Relaxed structures: ZrMo5N6

Biaxial strain was applied to ZrMo5N6 in the (001) plane. Positive strain is tensile. Indices refer to the conventional cell of the ordered crystal (C2/m). On the hexagonal axes of the simpler crystal in which Zr and Mo aren't told apart, (001) is of the type {0001}. The atoms and the rest of the lattice relaxed, so that the only stress is the imposed one.

ZrMo5N6 (C2/m), unstable to distortion according to a learned potential, relaxed in r2SCAN (VASP):
{"group": "C2/m", "cell": {"a": 14.986, "b": 2.903, "c": 5.723, "beta": 90.12}, "sites": [["Mo", "2c", 0, 0, 0.5], ["Mo", "4i", 0.1665, 0.5, 0.4995], ["Mo", "4i", 0.1737, 0.5, 0.9992], ["N", "4i", 0.0573, 0.5, 0.2551], ["N", "4i", 0.1141, 0, 0.748], ["N", "4i", 0.2211, 0, 0.2546], ["Zr", "2a", 0, 0, 0]]}

ZrMo5N6 (C2/m), -0.8% biaxial strain in the (001) plane, relaxed in r2SCAN (VASP):
{"group": "C2/m", "cell": {"a": 14.866, "b": 2.88, "c": 5.749, "beta": 90.13}, "sites": [["Mo", "2c", 0, 0, 0.5], ["Mo", "4i", 0.1666, 0.5, 0.4996], ["Mo", "4i", 0.1734, 0.5, 0.9993], ["N", "4i", 0.0573, 0.5, 0.2557], ["N", "4i", 0.1141, 0, 0.7476], ["N", "4i", 0.2211, 0, 0.2542], ["Zr", "2a", 0, 0, 0]]}

ZrMo5N6 (C2/m), -0.8% biaxial strain in the (001) plane, relaxed in PBEsol (VASP):
{"group": "C2/m", "cell": {"a": 14.748, "b": 2.853, "c": 5.719, "beta": 90.08}, "sites": [["Mo", "2c", 0, 0, 0.5], ["Mo", "4i", 0.1673, 0.5, 0.4996], ["Mo", "4i", 0.1722, 0.5, 0.9998], ["N", "4i", 0.0578, 0.5, 0.2581], ["N", "4i", 0.1142, 0, 0.746], ["N", "4i", 0.2213, 0, 0.2525], ["Zr", "2a", 0, 0, 0]]}

ZrMo5N6 (C2/m), +0.8% biaxial strain in the (001) plane, relaxed in r2SCAN (VASP):
{"group": "C2/m", "cell": {"a": 15.105, "b": 2.927, "c": 5.698, "beta": 90.12}, "sites": [["Mo", "2c", 0, 0, 0.5], ["Mo", "4i", 0.1664, 0.5, 0.4995], ["Mo", "4i", 0.1741, 0.5, 0.9991], ["N", "4i", 0.0574, 0.5, 0.2545], ["N", "4i", 0.1142, 0, 0.7484], ["N", "4i", 0.2211, 0, 0.255], ["Zr", "2a", 0, 0, 0]]}

ZrMo5N6 (C2/m), +0.8% biaxial strain in the (001) plane, relaxed in PBEsol (VASP):
{"group": "C2/m", "cell": {"a": 14.986, "b": 2.9, "c": 5.668, "beta": 90.08}, "sites": [["Mo", "2c", 0, 0, 0.5], ["Mo", "4i", 0.1673, 0.5, 0.4995], ["Mo", "4i", 0.1727, 0.5, 0.9995], ["N", "4i", 0.0579, 0.5, 0.2574], ["N", "4i", 0.1142, 0, 0.7464], ["N", "4i", 0.2212, 0, 0.253], ["Zr", "2a", 0, 0, 0]]}

ZrMo5N6 (C2/m), +1.6% biaxial strain in the (001) plane, relaxed in r2SCAN (VASP):
{"group": "C2/m", "cell": {"a": 15.225, "b": 2.95, "c": 5.672, "beta": 90.12}, "sites": [["Mo", "2c", 0, 0, 0.5], ["Mo", "4i", 0.1662, 0.5, 0.4995], ["Mo", "4i", 0.1745, 0.5, 0.9991], ["N", "4i", 0.0574, 0.5, 0.2538], ["N", "4i", 0.1142, 0, 0.7489], ["N", "4i", 0.221, 0, 0.2553], ["Zr", "2a", 0, 0, 0]]}

ZrMo5N6 (C2/m), +1.6% biaxial strain in the (001) plane, relaxed in PBEsol (VASP):
{"group": "C2/m", "cell": {"a": 15.105, "b": 2.923, "c": 5.645, "beta": 90.07}, "sites": [["Mo", "2c", 0, 0, 0.5], ["Mo", "4i", 0.1673, 0.5, 0.4995], ["Mo", "4i", 0.1729, 0.5, 0.9995], ["N", "4i", 0.058, 0.5, 0.2571], ["N", "4i", 0.1143, 0, 0.7467], ["N", "4i", 0.2212, 0, 0.2532], ["Zr", "2a", 0, 0, 0]]}

ZrMo5N6 (C2/m), +1.6% biaxial strain in the (001) plane, other dimensions held, relaxed in r2SCAN (VASP):
{"group": "C2/m", "cell": {"a": 15.225, "b": 2.95, "c": 5.723, "beta": 90.13}, "sites": [["Mo", "2c", 0, 0, 0.5], ["Mo", "4i", 0.1662, 0.5, 0.4993], ["Mo", "4i", 0.1745, 0.5, 0.9989], ["N", "4i", 0.0572, 0.5, 0.2541], ["N", "4i", 0.1142, 0, 0.7484], ["N", "4i", 0.2211, 0, 0.2549], ["Zr", "2a", 0, 0, 0]]}

ZrMo5N6 (C2/m), +1.6% biaxial strain in the (001) plane, other dimensions held, relaxed in PBEsol (VASP):
{"group": "C2/m", "cell": {"a": 15.105, "b": 2.923, "c": 5.693, "beta": 90.08}, "sites": [["Mo", "2c", 0, 0, 0.5], ["Mo", "4i", 0.1672, 0.5, 0.4994], ["Mo", "4i", 0.173, 0.5, 0.9994], ["N", "4i", 0.0578, 0.5, 0.2574], ["N", "4i", 0.1143, 0, 0.7462], ["N", "4i", 0.2213, 0, 0.2529], ["Zr", "2a", 0, 0, 0]]}
